Relaxed structures: Au2In3Sn

One point defect at a time was put into Au2In3Sn: In vacancy (site 1 of 3); In vacancy (site 3 of 3); In-on-Au antisite. The perfect cell has 24 atoms. Its lattice was held, and the atoms relaxed.

Au2In3Sn (P-4m2), relaxed in PBEsol:
{"group": "P-4m2", "cell": {"a": 4.668, "c": 6.521}, "sites": [["Au", "2g", 0, 0.5, 0.2484], ["In", "1a", 0, 0, 0], ["In", "1b", 0.5, 0.5, 0], ["In", "1d", 0, 0, 0.5], ["Sn", "1c", 0.5, 0.5, 0.5]]}

A neutral In vacancy (site 1 of 3) in Au2In3Sn (P-4m2), 24-atom cell, relaxed in r2SCAN:
{"group": "I-4m2", "cell": {"a": 9.383, "c": 13.123}, "sites": [["Au", "8i", 0, 0.2489, 0.878], ["Au", "8i", 0, 0.2503, 0.3716], ["In", "2a", 0, 0, 0], ["In", "2c", 0, 0.5, 0.25], ["In", "2d", 0, 0.5, 0.75], ["In", "4e", 0, 0, 0.2551], ["In", "4f", 0, 0.5, 0.0011], ["In", "8h", 0.2473, 0.2527, 0.75], ["Sn", "8g", 0.2411, 0.2411, 0.5]]}

A neutral In vacancy (site 1 of 3) in Au2In3Sn (P-4m2), 24-atom cell, relaxed in PBEsol:
{"group": "I-4m2", "cell": {"a": 9.336, "c": 13.042}, "sites": [["Au", "8i", 0, 0.2485, 0.8779], ["Au", "8i", 0, 0.2506, 0.3723], ["In", "2a", 0, 0, 0], ["In", "2c", 0, 0.5, 0.25], ["In", "2d", 0, 0.5, 0.75], ["In", "4e", 0, 0, 0.2556], ["In", "4f", 0, 0.5, 0.0007], ["In", "8h", 0.2476, 0.2524, 0.75], ["Sn", "8g", 0.2414, 0.2414, 0.5]]}

A neutral In vacancy (site 3 of 3) in Au2In3Sn (P-4m2), 24-atom cell, relaxed in r2SCAN:
{"group": "I-4m2", "cell": {"a": 9.383, "c": 13.123}, "sites": [["Au", "8i", 0, 0.2441, 0.3755], ["Au", "8i", 0, 0.2544, 0.8755], ["In", "2b", 0, 0, 0.5], ["In", "4f", 0, 0.5, 0.0028], ["In", "8g", 0.2426, 0.2426, 0], ["In", "8h", 0.2498, 0.2502, 0.75], ["Sn", "2c", 0, 0.5, 0.25], ["Sn", "2d", 0, 0.5, 0.75], ["Sn", "4e", 0, 0, 0.2379]]}

A neutral In vacancy (site 3 of 3) in Au2In3Sn (P-4m2), 24-atom cell, relaxed in PBEsol:
{"group": "I-4m2", "cell": {"a": 9.336, "c": 13.042}, "sites": [["Au", "8i", 0, 0.2444, 0.3755], ["Au", "8i", 0, 0.254, 0.8752], ["In", "2b", 0, 0, 0.5], ["In", "4f", 0, 0.5, 0.0025], ["In", "8g", 0.2428, 0.2428, 0], ["In", "8h", 0.2499, 0.2501, 0.75], ["Sn", "2c", 0, 0.5, 0.25], ["Sn", "2d", 0, 0.5, 0.75], ["Sn", "4e", 0, 0, 0.2384]]}

A neutral In-on-Au antisite in Au2In3Sn (P-4m2), 24-atom cell, relaxed in r2SCAN:
{"group": "Imm2", "cell": {"a": 9.383, "b": 9.383, "c": 13.123}, "sites": [["Au", "2a", 0, 0, 0.1249], ["Au", "2b", 0, 0.5, 0.1256], ["Au", "2b", 0, 0.5, 0.624], ["Au", "8e", 0.2494, 0.2493, 0.8759], ["In", "2a", 0, 0, 0.6216], ["In", "4c", 0.2377, 0.5, 0.9947], ["In", "4c", 0.2477, 0, 0.001], ["In", "4d", 0, 0.2478, 0.0014], ["In", "4d", 0, 0.2484, 0.2498], ["In", "4d", 0, 0.2586, 0.7544], ["In", "4d", 0, 0.2606, 0.4948], ["Sn", "4c", 0.2425, 0.5, 0.2542], ["Sn", "4c", 0.2488, 0, 0.2496]]}

A neutral In-on-Au antisite in Au2In3Sn (P-4m2), 24-atom cell, relaxed in PBEsol:
{"group": "Imm2", "cell": {"a": 9.336, "b": 9.336, "c": 13.042}, "sites": [["Au", "2a", 0, 0, 0.1252], ["Au", "2b", 0, 0.5, 0.1259], ["Au", "2b", 0, 0.5, 0.6249], ["Au", "8e", 0.2495, 0.2494, 0.8757], ["In", "2a", 0, 0, 0.6209], ["In", "4c", 0.2379, 0.5, 0.995], ["In", "4c", 0.2478, 0, 0.0011], ["In", "4d", 0, 0.2479, 0.0014], ["In", "4d", 0, 0.2485, 0.2498], ["In", "4d", 0, 0.2577, 0.7543], ["In", "4d", 0, 0.261, 0.495], ["Sn", "4c", 0.2429, 0.5, 0.254], ["Sn", "4c", 0.2488, 0, 0.2497]]}
